Ba2SrCaSn4O12 (I4/mmm)

This crystal was built from BaSrZr2O6 (P4/mmm) by replacing Zr by Sn, then replacing 50% of the Sr by Ca in an ordered pattern.

How was it computed?
We optimised the atoms and lattice with plane-wave LDA in VASP, keeping the symmetry. We then ran the hybrid HSE06@PBE (GPAW) and SCAN (VASP) on the result. For comparison we relaxed it with the machine-learned potential MACE-MPA-0+D3(BJ).

Computing times, on virtual CPUs of a shared server
Method | k-points | One run
LDA (VASP) | 4×4×4 | not given
SCAN (VASP) | 4×4×4 | not given
HSE06@PBE (GPAW) | 2×2×2 | 4.8 min on 6 CPUs
MACE-MPA-0+D3(BJ) | n/a | under 1 s on 1 CPU
One run is the wall time to compute the 20-atom cell from scratch, at fixed geometry with those k-points, plus any analysis of its bands, orbitals and charges, which differs between methods.

A machine-learned potential finds that this structure, once disturbed, distorts and gains at least 22 meV per atom.

Where are the atoms?
Tetragonal, I4/mmm (No. 139), with a = 5.726 Å, c = 16.180 Å
O 16m (0.252, 0.252, 0.1207), 4c (0, 1/2, 0), 4d (0, 1/2, 1/4)
Ca 2b (0, 0, 1/2)
Sr 2a (0, 0, 0)
Sn 8g (0, 1/2, 0.1233)
Ba 4e (0, 0, 0.2510)

Sn has 6 O at 1.99 to 2.05 Å.

What does the calculation predict?
Property | Method and value
Band gap (eV) | LDA gives 1.47, HSE06@PBE gives 3.34, SCAN gives 2.21
Formation energy (eV/atom) | LDA gives −2.584, MACE-MPA-0+D3(BJ) gives −2.437
Volume per atom (Å³) | LDA gives 13.26, MACE-MPA-0+D3(BJ) gives 13.89
Harmonic-mean electron mass (m_e) | LDA gives 0.207

In LDA the gap is nearly direct in this ordered cell; the valence edge is mainly O p; the conduction edge is mainly Sn s and O s.

What is known of its stability?
At 0 K, MACE-MPA-0+D3(BJ) finds it unstable, with imaginary vibration at the zone centre (down to 145i cm⁻¹).